Trigonal Ge2Y2Te5 from first principles

Ge2Y2Te5 was modelled from Ge2Sb2Te5 (P-3m1) by replacing Sb by Y.

Method
We optimised the atoms and lattice with plane-wave rVV10 in our DFT code, keeping the symmetry. We then ran the hybrid HSE06 (our DFT code), r2SCAN (our DFT code) and PBEsol (VASP) on the result.

Computing times, on virtual CPUs of a shared Intel Xeon (Granite Rapids) server
Method | k-points | One run
rVV10 (our DFT code) | 8×8×2 | 1.9 min on 1 CPU
PBEsol (VASP) | 8×8×2 | not given
r2SCAN (our DFT code) | 8×8×2 | 82 s on 1 CPU
HSE06 (our DFT code) | 5×5×1 | 2.9 min on 2 CPUs
One run is the wall time to compute the 9-atom cell from scratch, at fixed geometry with those k-points, plus any analysis of its bands, orbitals and charges, which differs between methods.

Spin-orbit coupling is left out of the properties listed below, though the crystal holds Te. The geometry comes from the rVV10 functional, which tends to make lattice constants too large, by up to about 3%.

Structure
The crystal is trigonal (P-3m1). Its primitive cell in extended XYZ format, in Å:
9
Lattice="-2.1824 3.7801 0 -2.1824 -3.7801 0 0 0 17.5607" pbc="T T T"
Ge -2.182 -1.26 15.842
Ge -2.182 1.26 1.719
Y 0 0 12.02
Y 0 0 5.541
Te 0 0 0
Te -2.182 1.26 14.073
Te -2.182 -1.26 3.488
Te -2.182 -1.26 10.403
Te -2.182 1.26 7.158

Y has 6 Te at 2.99 to 3.25 Å; Ge has 6 Te at 3.05 to 3.08 Å.

Properties
Property | rVV10 | HSE06 | r2SCAN | PBEsol
Band gap (eV) | 0.91 | 1.32 | 1.03 | 0.86
Formation energy (eV/atom) | −0.775 | n/a | n/a | n/a
Volume per atom (Å³) | 32.19 | n/a | n/a | n/a
Harmonic-mean electron mass (m_e) | 0.182 | n/a | 0.701 | 0.171
Harmonic-mean hole mass (m_e) | 1.23 | n/a | 0.86 | 1.12

In rVV10 the gap is direct; the valence edge is mainly Te p; the conduction edge is mainly Ge p and Te s. Local-orbital LDA in the program CP2K disagrees on the harmonic-mean electron mass, giving 1.044 m_e.